Crystal record: Bi2MnO2F5 (P-1)

The starting structure is that of Pb2VO2F5 (P-1), with V replaced by Mn, and Pb replaced by Bi.

VASP relaxed the atoms and the lattice in PBE+U, with PBE PAW potentials (O, F, Mn_pv, Bi), a 520 eV cutoff, Gaussian smearing of 0.05 eV, U = 3.9 eV on Mn d and 5×4×3 k-points along the computed cell's own vectors. r2SCAN was run once at that geometry, with no U, from the same starting spins. The spins are collinear and spin–orbit coupling is left out, so no moment has an orbital part. An atom's moment is the part within a sphere round it, so the atoms' moments needn't add up to the cell's. In a test, such moments on V to Ni lay typically 0.2 to 0.4 μB from measured ordered moments. In a test, a search of spin orders like the one below ended with antiparallel spins for three in four known antiferromagnets, and with parallel ones for seven in eight ferromagnets.

Computing times, on virtual CPUs of a shared Intel Xeon server
Method | k-points | Work | Runs | Total CPU time
PBE+U (VASP) | 5×4×3 | 1 cell of 20 atoms, relaxed | 4 | 2.2 h
r2SCAN (VASP) | 5×4×3 | 1 cell of 20 atoms, fixed geometry | 1 | 92 min
A total includes any relaxation, mostly from another method's geometry, and further runs for band edges, spin states, other properties or references, whose cells and meshes can differ.

The PBE+U formation energy is against the pure elements, each relaxed by the same method but with no U on Mn. It includes the fitted corrections of Wang et al. (2021) that the Materials Project uses: −0.687 eV for each O, −0.462 eV for each F and −1.668 eV for each Mn. In a test on known compounds, such values lay typically 0.05 eV per atom from measured enthalpies, and over 0.18 in one case of ten. It doesn't show whether the crystal is stable against other compounds.

The crystal is triclinic (P-1). Its 20-atom cell in POSCAR format:
Bi2MnO2F5
1.0
5.7733 0.0815 -0.0673
-2.5375 6.7454 0.3768
-2.8856 -2.378 6.9036
O F Mn Bi
4 10 2 4
Direct
0.0323 0.2218 0.0846
0.9677 0.7782 0.9154
0.5386 0.1588 0.2165
0.4614 0.8412 0.7835
0.0895 0.586 0.3842
0.9105 0.414 0.6158
0.2608 0.0121 0.4608
0.7392 0.9879 0.5392
0.2695 0.1254 0.8136
0.7305 0.8746 0.1864
0.5385 0.5703 0.3418
0.4615 0.4297 0.6582
0.7078 0.4629 0.0368
0.2922 0.5371 0.9632
0.3834 0.3285 0.0943
0.6166 0.6715 0.9057
0.0092 0.2551 0.3667
0.9908 0.7449 0.6333
0.3404 0.837 0.223
0.6596 0.163 0.777

Spin moments in μB, in the same order of atoms:
PBE+U: −0.04 −0.04 −0.03 −0.03 0.00 0.00 0.00 0.00 0.03 0.03 0.04 0.04 −0.01 −0.01 3.87 3.87 0.02 0.02 0.02 0.02
r2SCAN: −0.01 −0.01 −0.01 −0.01 0.00 0.00 0.00 0.00 0.03 0.03 0.05 0.05 0.01 0.01 3.74 3.74 0.02 0.02 0.02 0.02

Net spin moment of the 20-atom cell: PBE+U gives 8.00 μB, r2SCAN gives 8.00 μB
Formation energy: PBE+U gives −2.436 eV/atom
Volume: PBE+U gives 13.68 Å³ per atom

In PBE+U the state given has parallel spins, and a gap at the computed k-points. Its spins started with sizes of 5 μB on Mn. The crystal was first relaxed from a start with parallel spins, and one other pattern of signs was then tried at that geometry. The first state is the one given. The other had antiparallel spins that cancel, and lay within 1 meV per atom of Mn of it, above or below. So small a difference leaves the true order open. The relaxation kept the symmetry of the atoms and their starting spins. Any distortions of under 0.02 Å were then averaged out.